Computed properties of AuInZr2O6 (Pmm2)

The starting structure is that of PbTiO3 (P4mm), with Ti replaced by Zr and Pb replaced by equal parts of Au and In in one ordered arrangement.

We optimised the atoms and lattice with plane-wave PBEsol in VASP, keeping the symmetry. We then ran the hybrid HSE06@PBE (GPAW) on the result. For comparison we relaxed it with the machine-learned potential SevenNet-0.

Computing times, on virtual CPUs of a shared server
Method | k-points | One run
PBEsol (VASP) | 6×3×6 | not given
HSE06@PBE (GPAW) | 4×2×4 | 6.3 min on 4 CPUs
SevenNet-0 | n/a | under 1 s on 1 CPU
One run is the wall time to compute the 10-atom cell from scratch, at fixed geometry with those k-points, plus any analysis of its bands, orbitals and charges, which differs between methods.

A machine-learned potential finds that this structure, once disturbed, distorts and gains at least 92 meV per atom. In PBEsol, the valence edge lies off the points of symmetry and was only roughly located, which at times puts the hole mass 10% or more off.

The crystal is orthorhombic (Pmm2). Its primitive cell in POSCAR format:
AuInZr2O6
1.0
3.8862 0 0
0 8.8626 0
0 0 3.8937
O Zr In Au
6 2 1 1
Direct
0.5 0 0.5128
0 0.3441 0.4131
0.5 0.2152 0.9833
0.5 0.5 0.7341
0 0.6559 0.4131
0.5 0.7848 0.9833
0.5 0.2544 0.4824
0.5 0.7456 0.4824
0 0.5 0.9512
0 0 0.6639

Zr has 6 O at 1.97 to 2.39 Å; In has 6 O at 2.12 to 2.51 Å.

Property | Method and value
Band gap (eV) | PBEsol gives 0.80, HSE06@PBE gives 2.01
Formation energy (eV/atom) | PBEsol gives −2.188, SevenNet-0 gives −2.084
Volume per atom (Å³) | PBEsol gives 13.41, SevenNet-0 gives 14.23
Harmonic-mean electron mass (m_e) | PBEsol gives 0.511
Harmonic-mean hole mass (m_e) | PBEsol gives 2.23

In PBEsol the gap is indirect; the valence edge is mainly O p and Au d.

At 0 K, SevenNet-0 finds it unstable, with imaginary vibration at the zone centre (down to 52i cm⁻¹).